Crystal record: YLiO2 (P63/mmc)

This crystal was derived from YAgO2 (P63/mmc) by replacing Ag by Li.

How was it computed?
Structure relaxed by PBEsol in the program VASP. Also run on that structure: G0W0@PBE (VASP). Relaxed separately: the machine-learned potential MACE-MPA-0 and r2SCAN (VASP).

Computing times, on virtual CPUs of a shared Intel Xeon server
Method | k-points | One run
PBEsol (VASP) | 8×8×2 | not given
r2SCAN (VASP) | 8×8×2 | not given
PBE0 (Quantum ESPRESSO) | 5×5×1 | 6.1 min on 2 CPUs
G0W0@PBE (VASP) | 4×4×1 | not given
MACE-MPA-0 | n/a | under 1 s on 1 CPU
One run is the wall time to compute the 8-atom cell from scratch, at fixed geometry with those k-points, plus any analysis of its bands, orbitals and charges, which differs between methods.

A machine-learned potential finds that this structure, once disturbed, distorts and gains at least 44 meV per atom. The G0W0@PBE gap is rough, as its k-mesh is coarse.

Where are the atoms?
The crystal is hexagonal (P63/mmc). Its primitive cell in POSCAR format:
YLiO2
1.0
3.451 0 0
-1.7255 2.9886 0
0 0 11.4961
O Y Li
4 2 2
Direct
0.3333 0.6667 0.0954
0.6667 0.3333 0.5954
0.6667 0.3333 0.9046
0.3333 0.6667 0.4046
0 0 0
0 0 0.5
0.3333 0.6667 0.25
0.6667 0.3333 0.75

Y has 6 O at 2.27 Å.

What does the calculation predict?
Property | Method and value
Band gap (eV) | PBEsol gives 3.35, G0W0@PBE gives 4.99, r2SCAN gives 3.89
Formation energy (eV/atom) | PBEsol gives −2.925, MACE-MPA-0 gives −2.970, r2SCAN gives −3.119
Volume per atom (Å³) | PBEsol gives 14.82, MACE-MPA-0 gives 15.55, r2SCAN gives 15.04
Mean static permittivity | PBEsol gives 20.0
Bulk modulus (GPa) | MACE-MPA-0 gives 92
Harmonic-mean electron mass (m_e) | PBEsol gives 0.493, r2SCAN gives 0.532

In PBEsol the gap is direct; the valence edge is mainly O p; the conduction edge is mainly Y s, O s and O p.

What has been measured?
A sample of this composition has been made, with a cell that fits P21/c (Stewner et al., 1971).

What is known of its stability?
At 0 K, PBEsol finds almost no stiffness against one strain.